Relaxed structures: Ni3GeSi2

One point defect at a time was put into Ni3GeSi2: Ge-on-Ni antisite (next to 2 Ge, 4 Ni and 4 Si); Ge-on-Ni antisite (next to 1 Ge, 4 Ni and 5 Si); Ge vacancy. The perfect cell has 24 atoms. Its lattice was held, and the atoms relaxed.

Ni3GeSi2 (P21/m), relaxed in r2SCAN:
{"group": "P2_1/m", "cell": {"a": 5.701, "b": 3.156, "c": 7.943, "beta": 91.77}, "sites": [["Ge", "2e", 0.1405, 0.25, 0.3038], ["Ni", "2e", 0.1578, 0.25, 0.8119], ["Ni", "2e", 0.201, 0.75, 0.5393], ["Ni", "2e", 0.4763, 0.25, 0.1329], ["Si", "2e", 0.1876, 0.75, 0.0295], ["Si", "2e", 0.478, 0.25, 0.637]]}

Ni3GeSi2 (P21/m), relaxed in r2SCAN+rVV10:
{"group": "P2_1/m", "cell": {"a": 5.69, "b": 3.143, "c": 7.926, "beta": 91.84}, "sites": [["Ge", "2e", 0.1407, 0.25, 0.3037], ["Ni", "2e", 0.1577, 0.25, 0.8113], ["Ni", "2e", 0.2, 0.75, 0.5391], ["Ni", "2e", 0.4768, 0.25, 0.1328], ["Si", "2e", 0.1876, 0.75, 0.0295], ["Si", "2e", 0.478, 0.25, 0.6368]]}

A neutral Ge-on-Ni antisite (next to 2 Ge, 4 Ni and 4 Si) in Ni3GeSi2 (P21/m), 24-atom cell, relaxed in r2SCAN:
24
Lattice="0 -6.3126 0 5.7006 -3.1563 -0.0651 -0.1545 3.1563 7.9413" pbc="T T T"
Si 1.112 -5.327 0.363
Si 1.112 -2.564 0.363
Ni 2.61 -7.102 0.956
Ni 2.77 -3.945 1.185
Ni 4.745 -5.607 1.368
Ni 4.745 -2.284 1.368
Ge 0.701 -3.945 2.462
Ge 0.728 -0.789 2.458
Si 2.862 -5.619 2.832
Si 2.862 -2.272 2.832
Ni 4.339 -3.945 3.345
Ni 4.428 -7.102 3.613
Ni 1.105 -2.527 4.355
Ni 1.105 0.949 4.355
Si 2.768 -3.945 4.939
Si 2.553 -0.789 4.984
Ge 4.734 -5.414 5.331
Ge 4.734 -2.476 5.331
Ni 0.746 -0.789 6.428
Ge 1.016 -3.945 6.597
Ni 2.908 -2.243 6.877
Ni 2.908 0.665 6.877
Si 4.459 -3.945 7.565
Si 4.498 -0.789 7.73

A neutral Ge-on-Ni antisite (next to 2 Ge, 4 Ni and 4 Si) in Ni3GeSi2 (P21/m), 24-atom cell, relaxed in PBEsol:
24
Lattice="0 -6.2876 0 5.7016 -3.1438 -0.087 -0.1853 3.1438 7.921" pbc="T T T"
Si 1.112 -5.315 0.351
Si 1.112 -2.545 0.351
Ni 2.617 -7.073 0.943
Ni 2.776 -3.93 1.171
Ni 4.746 -5.589 1.359
Ni 4.746 -2.271 1.359
Ge 0.715 -0.786 2.434
Ge 0.701 -3.93 2.454
Si 2.862 -5.592 2.811
Si 2.862 -2.268 2.811
Ni 4.35 -3.93 3.345
Ni 4.428 -7.073 3.593
Ni 1.073 -2.487 4.315
Ni 1.073 0.915 4.315
Si 2.738 -3.93 4.909
Si 2.537 -0.786 4.968
Ge 4.716 -5.414 5.321
Ge 4.716 -2.446 5.321
Ni 0.711 -0.786 6.402
Ge 0.975 -3.93 6.542
Ni 2.871 -2.227 6.853
Ni 2.871 0.655 6.853
Si 4.415 -3.93 7.528
Si 4.473 -0.786 7.697

A neutral Ge-on-Ni antisite (next to 2 Ge, 4 Ni and 4 Si) in Ni3GeSi2 (P21/m), 24-atom cell, relaxed in r2SCAN+rVV10:
24
Lattice="0 -6.2859 0 5.6892 -3.143 -0.0683 -0.1589 3.143 7.9242" pbc="T T T"
Si 1.109 -5.307 0.359
Si 1.109 -2.551 0.359
Ni 2.611 -7.072 0.952
Ni 2.768 -3.929 1.178
Ni 4.738 -5.582 1.37
Ni 4.738 -2.276 1.37
Ge 0.727 -0.786 2.447
Ge 0.703 -3.929 2.454
Si 2.857 -5.594 2.825
Si 2.857 -2.263 2.825
Ni 4.339 -3.929 3.345
Ni 4.425 -7.072 3.604
Ni 1.091 -2.511 4.339
Ni 1.091 0.939 4.339
Si 2.755 -3.929 4.924
Si 2.546 -0.786 4.971
Ge 4.718 -5.396 5.324
Ge 4.718 -2.461 5.324
Ni 0.738 -0.786 6.409
Ge 1.005 -3.929 6.572
Ni 2.892 -2.233 6.861
Ni 2.892 0.662 6.861
Si 4.445 -3.929 7.548
Si 4.488 -0.786 7.708

A neutral Ge-on-Ni antisite (next to 1 Ge, 4 Ni and 5 Si) in Ni3GeSi2 (P21/m), 24-atom cell, relaxed in r2SCAN:
24
Lattice="0 -6.3126 0 5.7006 -3.1563 -0.0651 -0.1545 3.1563 7.9413" pbc="T T T"
Si 1.094 -5.524 0.224
Si 0.96 -2.367 0.344
Ni 2.705 -7.166 0.988
Ni 2.705 -3.881 0.988
Ni 4.815 -2.367 1.433
Ni 4.748 -5.524 1.547
Ge 0.762 -3.992 2.402
Ge 0.762 -0.742 2.402
Si 2.95 -2.367 2.819
Si 2.892 -5.524 2.875
Ni 4.475 -7.079 3.631
Ni 4.475 -3.968 3.631
Ni 0.994 -2.367 4.157
Ni 1.045 0.789 4.271
Si 2.569 -3.822 4.891
Si 2.569 -0.912 4.891
Ge 4.855 -5.524 5.479
Ge 4.775 -2.367 5.473
Ni 0.806 -3.971 6.455
Ni 0.806 -0.763 6.455
Ni 2.871 -2.367 6.849
Ge 2.771 0.789 6.863
Si 4.574 -3.848 7.725
Si 4.574 -0.886 7.725

A neutral Ge-on-Ni antisite (next to 1 Ge, 4 Ni and 5 Si) in Ni3GeSi2 (P21/m), 24-atom cell, relaxed in PBEsol:
24
Lattice="0 -6.2876 0 5.7016 -3.1438 -0.087 -0.1853 3.1438 7.921" pbc="T T T"
Si 1.1 -5.502 0.222
Si 0.961 -2.358 0.335
Ni 2.703 -7.121 0.988
Ni 2.703 -3.882 0.988
Ni 4.805 -2.358 1.409
Ni 4.746 -5.502 1.522
Ge 0.749 -3.974 2.398
Ge 0.749 -0.742 2.398
Si 2.936 -2.358 2.795
Si 2.888 -5.502 2.852
Ni 4.469 -7.061 3.599
Ni 4.469 -3.942 3.599
Ni 0.978 -2.358 4.15
Ni 1.031 0.786 4.261
Si 2.559 -3.813 4.878
Si 2.559 -0.902 4.878
Ge 4.824 -5.502 5.434
Ge 4.767 -2.358 5.442
Ni 0.775 -3.938 6.425
Ni 0.775 -0.777 6.425
Ni 2.848 -2.358 6.819
Ge 2.731 0.786 6.834
Si 4.535 -3.845 7.678
Si 4.535 -0.871 7.678

A neutral Ge-on-Ni antisite (next to 1 Ge, 4 Ni and 5 Si) in Ni3GeSi2 (P21/m), 24-atom cell, relaxed in r2SCAN+rVV10:
24
Lattice="0 -6.2859 0 5.6892 -3.143 -0.0683 -0.1589 3.143 7.9242" pbc="T T T"
Si 1.09 -5.5 0.222
Si 0.958 -2.357 0.343
Ni 2.701 -7.134 0.983
Ni 2.701 -3.866 0.983
Ni 4.803 -2.357 1.432
Ni 4.736 -5.5 1.542
Ge 0.76 -3.973 2.396
Ge 0.76 -0.741 2.396
Si 2.941 -2.357 2.812
Si 2.884 -5.5 2.866
Ni 4.47 -7.049 3.621
Ni 4.47 -3.951 3.621
Ni 0.987 -2.357 4.153
Ni 1.035 0.786 4.26
Si 2.564 -3.809 4.88
Si 2.564 -0.905 4.88
Ge 4.838 -5.5 5.465
Ge 4.761 -2.357 5.459
Ni 0.801 -3.956 6.436
Ni 0.801 -0.759 6.436
Ni 2.858 -2.357 6.833
Ge 2.76 0.786 6.848
Si 4.56 -3.834 7.703
Si 4.56 -0.88 7.703

A neutral Ge vacancy in Ni3GeSi2 (P21/m), 24-atom cell, relaxed in r2SCAN:
23
Lattice="0 -6.3126 0 5.7006 -3.1563 -0.0651 -0.1545 3.1563 7.9413" pbc="T T T"
Si 1.097 -5.513 0.326
Si 1.097 -2.378 0.326
Ni 2.672 -3.945 0.893
Ni 2.769 -7.102 1.112
Ni 4.749 -5.432 1.424
Ni 4.749 -2.458 1.424
Ge 0.747 -0.789 2.427
Si 2.802 -5.35 2.755
Si 2.802 -2.54 2.755
Ni 4.323 -7.102 3.47
Ni 4.509 -3.945 3.632
Ni 1.103 -2.288 4.313
Ni 1.103 0.71 4.313
Si 2.573 -3.945 4.957
Si 2.66 -0.789 5.073
Ge 4.805 -5.559 5.422
Ge 4.805 -2.332 5.422
Ni 0.776 -3.945 6.459
Ni 0.831 -0.789 6.537
Ni 2.886 -2.461 6.844
Ni 2.886 0.883 6.844
Si 4.486 -0.789 7.611
Si 4.573 -3.945 7.773

A neutral Ge vacancy in Ni3GeSi2 (P21/m), 24-atom cell, relaxed in PBEsol:
23
Lattice="0 -6.2876 0 5.7016 -3.1438 -0.087 -0.1853 3.1438 7.921" pbc="T T T"
Si 1.1 -5.472 0.32
Si 1.1 -2.387 0.32
Ni 2.696 -3.93 0.895
Ni 2.763 -7.073 1.09
Ni 4.765 -5.437 1.425
Ni 4.765 -2.422 1.425
Ge 0.743 -0.786 2.426
Si 2.807 -5.348 2.747
Si 2.807 -2.512 2.747
Ni 4.335 -7.074 3.456
Ni 4.502 -3.93 3.609
Ni 1.053 -2.347 4.265
Ni 1.053 0.775 4.265
Si 2.571 -3.93 4.963
Si 2.6 -0.786 4.998
Ge 4.78 -5.538 5.4
Ge 4.78 -2.321 5.4
Ni 0.752 -3.93 6.448
Ni 0.791 -0.786 6.472
Ni 2.85 -2.432 6.814
Ni 2.85 0.86 6.814
Si 4.466 -0.786 7.598
Si 4.527 -3.93 7.716

A neutral Ge vacancy in Ni3GeSi2 (P21/m), 24-atom cell, relaxed in r2SCAN+rVV10:
23
Lattice="0 -6.2859 0 5.6892 -3.143 -0.0683 -0.1589 3.143 7.9242" pbc="T T T"
Si 1.095 -5.484 0.326
Si 1.095 -2.373 0.326
Ni 2.676 -3.929 0.893
Ni 2.763 -7.072 1.105
Ni 4.744 -5.419 1.428
Ni 4.744 -2.439 1.428
Ge 0.746 -0.786 2.423
Si 2.797 -5.332 2.751
Si 2.797 -2.526 2.751
Ni 4.328 -7.072 3.463
Ni 4.502 -3.929 3.623
Ni 1.084 -2.298 4.292
Ni 1.084 0.727 4.292
Si 2.57 -3.929 4.952
Si 2.641 -0.786 5.042
Ge 4.789 -5.536 5.411
Ge 4.789 -2.321 5.411
Ni 0.771 -3.929 6.445
Ni 0.822 -0.786 6.507
Ni 2.872 -2.445 6.827
Ni 2.872 0.873 6.827
Si 4.477 -0.786 7.599
Si 4.557 -3.929 7.748
